Relaxed structures: SiC

The amount of Ga in SiC was varied, by putting it in place of one Si atom in cells of 52, 28 and 16 atoms. In each cell the atoms and the lattice relaxed.

Ga substituting for Si in SiC (R-3m), 3.85% Ga, relaxed in PBE:
{"group": "R3", "cell": {"a": 11.176, "c": 16.086}, "sites": [["C", "3a", 0, 0, 0.0884], ["C", "3a", 0, 0, 0.9885], ["C", "9b", 0.0253, 0.4359, 0.7547], ["C", "9b", 0.0261, 0.4378, 0.6551], ["C", "9b", 0.0504, 0.8714, 0.3202], ["C", "9b", 0.0513, 0.8718, 0.4192], ["C", "9b", 0.1026, 0.7437, 0.7551], ["C", "9b", 0.1027, 0.7444, 0.6554], ["C", "9b", 0.1809, 0.0521, 0.7566], ["C", "9b", 0.1879, 0.0539, 0.6588], ["Ga", "3a", 0, 0, 0.6087], ["Si", "3a", 0, 0, 0.4616], ["Si", "9b", 0.0269, 0.4352, 0.2807], ["Si", "9b", 0.0278, 0.4371, 0.1316], ["Si", "9b", 0.0502, 0.8709, 0.9464], ["Si", "9b", 0.0514, 0.8719, 0.7979], ["Si", "9b", 0.1032, 0.7428, 0.1303], ["Si", "9b", 0.1038, 0.7438, 0.2798], ["Si", "9b", 0.1797, 0.0511, 0.1304], ["Si", "9b", 0.1798, 0.0509, 0.2788]]}

Ga substituting for Si in SiC (R-3m), 7.14% Ga, relaxed in PBE:
{"group": "R3", "cell": {"a": 8.206, "c": 16.132}, "sites": [["C", "3a", 0, 0, 0.8793], ["C", "3a", 0, 0, 0.9781], ["C", "9b", 0.0483, 0.8086, 0.6455], ["C", "9b", 0.05, 0.8008, 0.5484], ["C", "9b", 0.1407, 0.4288, 0.878], ["C", "9b", 0.1425, 0.4285, 0.9763], ["Ga", "3a", 0, 0, 0.4986], ["Si", "3a", 0, 0, 0.3521], ["Si", "9b", 0.0463, 0.8075, 0.1701], ["Si", "9b", 0.0495, 0.8103, 0.0215], ["Si", "9b", 0.1432, 0.428, 0.3543], ["Si", "9b", 0.1441, 0.4283, 0.5033]]}

Ga substituting for Si in SiC (R-3m), 12.5% Ga, relaxed in PBE:
{"group": "R3m", "cell": {"a": 6.211, "c": 16.221}, "sites": [["C", "3a", 0, 0, 0.4508], ["C", "3a", 0, 0, 0.5498], ["C", "9b", 0.1672, 0.3345, 0.7852], ["C", "9b", 0.1723, 0.3447, 0.8804], ["Ga", "3a", 0, 0, 0.9306], ["Si", "3a", 0, 0, 0.0744], ["Si", "9b", 0.0007, 0.5003, 0.0744], ["Si", "9b", 0.0014, 0.5007, 0.9248]]}
